Relaxed structures: Nb3WO8

In Nb3WO8 at 6 GPa, every O atom was replaced by S or Se. Each began in the structure of Nb3WO8, and the atoms and the lattice relaxed at 6 GPa within its symmetry.

Nb3WS8 (Cmmm), at 6 GPa, relaxed in r2SCAN (VASP):
{"group": "Cmmm", "cell": {"a": 8.335, "b": 8.368, "c": 6.539}, "sites": [["Nb", "2a", 0, 0, 0], ["Nb", "4l", 0, 0.5, 0.2591], ["S", "4g", 0.2066, 0.5, 0], ["S", "4h", 0.2148, 0.5, 0.5], ["S", "8n", 0, 0.2066, 0.2541], ["W", "2d", 0, 0, 0.5]]}

Nb3WS8 (Cmmm), at 6 GPa, relaxed in PBEsol (VASP):
{"group": "Cmmm", "cell": {"a": 8.31, "b": 8.335, "c": 6.397}, "sites": [["Nb", "2a", 0, 0, 0], ["Nb", "4l", 0, 0.5, 0.2541], ["S", "4g", 0.21, 0.5, 0], ["S", "4h", 0.216, 0.5, 0.5], ["S", "8n", 0, 0.2093, 0.2536], ["W", "2d", 0, 0, 0.5]]}

Nb3WSe8 (Cmmm), at 6 GPa, relaxed in r2SCAN (VASP):
{"group": "Cmmm", "cell": {"a": 8.767, "b": 8.794, "c": 6.777}, "sites": [["Nb", "2a", 0, 0, 0], ["Nb", "4l", 0, 0.5, 0.2654], ["Se", "4g", 0.2063, 0.5, 0], ["Se", "4h", 0.2176, 0.5, 0.5], ["Se", "8n", 0, 0.2084, 0.2527], ["W", "2d", 0, 0, 0.5]]}

Nb3WSe8 (Cmmm), at 6 GPa, relaxed in PBEsol (VASP):
{"group": "Cmmm", "cell": {"a": 8.742, "b": 8.767, "c": 6.611}, "sites": [["Nb", "2a", 0, 0, 0], ["Nb", "4l", 0, 0.5, 0.2571], ["Se", "4g", 0.2113, 0.5, 0], ["Se", "4h", 0.2182, 0.5, 0.5], ["Se", "8n", 0, 0.2116, 0.2523], ["W", "2d", 0, 0, 0.5]]}
